Relaxed structures: W3MoSe8

A uniaxial stress strained W3MoSe8 along [11-20]. Positive strain is tensile. The atoms and the rest of the lattice relaxed, so that the only stress is the imposed one.

W3MoSe8 (P-6m2), +1% uniaxial strain along [11-20], relaxed in rev-vdW-DF2 (VASP):
{"group": "Amm2", "cell": {"a": 26.104, "b": 3.335, "c": 5.709}, "sites": [["Mo", "2a", 0, 0, 0.6662], ["Se", "4c", 0.0641, 0, 0.3321], ["Se", "4c", 0.1852, 0, 0.6679], ["Se", "4c", 0.3141, 0, 0.6679], ["Se", "4c", 0.4356, 0, 0.3321], ["W", "2b", 0.5, 0, 0.6663], ["W", "4c", 0.2497, 0, 0.3338]]}

W3MoSe8 (P-6m2), +2% uniaxial strain along [11-20], relaxed in rev-vdW-DF2 (VASP):
{"group": "Amm2", "cell": {"a": 26.055, "b": 3.368, "c": 5.697}, "sites": [["Mo", "2a", 0, 0, 0.6657], ["Se", "4c", 0.064, 0, 0.3307], ["Se", "4c", 0.1853, 0, 0.6693], ["Se", "4c", 0.3141, 0, 0.6693], ["Se", "4c", 0.4356, 0, 0.3308], ["W", "2b", 0.5, 0, 0.6658], ["W", "4c", 0.2497, 0, 0.3342]]}

W3MoSe8 (P-6m2), +3% uniaxial strain along [11-20], relaxed in rev-vdW-DF2 (VASP):
{"group": "Amm2", "cell": {"a": 26.007, "b": 3.401, "c": 5.684}, "sites": [["Mo", "2a", 0, 0, 0.6651], ["Se", "4c", 0.064, 0, 0.3293], ["Se", "4c", 0.1854, 0, 0.6707], ["Se", "4c", 0.314, 0, 0.6707], ["Se", "4c", 0.4357, 0, 0.3294], ["W", "2b", 0.5, 0, 0.6652], ["W", "4c", 0.2497, 0, 0.3348]]}

W3MoSe8 (P-6m2), +3% uniaxial strain along [11-20], other dimensions held, relaxed in rev-vdW-DF2 (VASP):
{"group": "Amm2", "cell": {"a": 26.155, "b": 3.401, "c": 5.72}, "sites": [["Mo", "2a", 0, 0, 0.6655], ["Se", "4c", 0.0635, 0, 0.3302], ["Se", "4c", 0.1857, 0, 0.6698], ["Se", "4c", 0.3134, 0, 0.6698], ["Se", "4c", 0.4362, 0, 0.3303], ["W", "2b", 0.5, 0, 0.6657], ["W", "4c", 0.2496, 0, 0.3344]]}
